Co5SiC2 (I4/mcm)

The starting structure is that of Mn5B2Si (I4/mcm), with Mn replaced by Co, and B replaced by C.

VASP relaxed the atoms and the lattice in PBE, with PBE PAW potentials (C, Si, Co), a 520 eV cutoff, Gaussian smearing of 0.1 eV and 7×7×7 k-points along the computed cell's own vectors. The spins are collinear and spin–orbit coupling is left out, so no moment has an orbital part. An atom's moment is the part within a sphere round it, so the atoms' moments needn't add up to the cell's.

Computing times, on virtual CPUs of a shared Intel Xeon server
Method | k-points | Work | Runs | Total CPU time
PBE (VASP) | 7×7×7 | 1 cell of 16 atoms, relaxed | 5 | 5.8 h
A total includes any relaxation, mostly from another method's geometry, and further runs for band edges, spin states, other properties or references, whose cells and meshes can differ.

A machine-learned potential finds that the relaxed structure, once disturbed, distorts and gains about 132 meV per atom or more. The PBE formation energy is against the pure elements, each relaxed by the same method, and has no fitted corrections. In a test on known compounds, such values lay typically 0.05 eV per atom from measured enthalpies, and over 0.18 in one case of ten.

The crystal is tetragonal, I4/mcm (No. 140), with a = 5.548 Å, c = 9.559 Å. These and the sites are of the conventional cell, and the computed one has 16 atoms.

Element | Site | Position | Spin moment in PBE (μB)
C | 8h | 0.1498, 0.3502, 0 | 0.00
Si | 4a | 0, 0, 1/4 | 0.00
Co | 4c | 0, 0, 0 | 0.16
Co | 16l | 0.3412, 0.1588, 0.1299 | 0.07

Property | Method and value
Net spin moment of the 16-atom cell | PBE gives 0.83 μB
Formation energy | PBE gives 0.175 eV/atom
Volume | PBE gives 9.19 Å³ per atom

In PBE the state given has parallel spins, and no gap or one of under 0.1 eV. Its spins started with sizes of 2.5 μB on Co. The crystal was first relaxed from a start with parallel spins, and two other patterns of signs were then tried at that geometry. Both ended with much the same moments as the first. An order that wasn't tried may lie lower. The relaxation kept the symmetry of the atoms and their starting spins. Any distortions of under 0.02 Å were then averaged out.

As the formation energy is positive, the crystal is unstable against its elements in this method.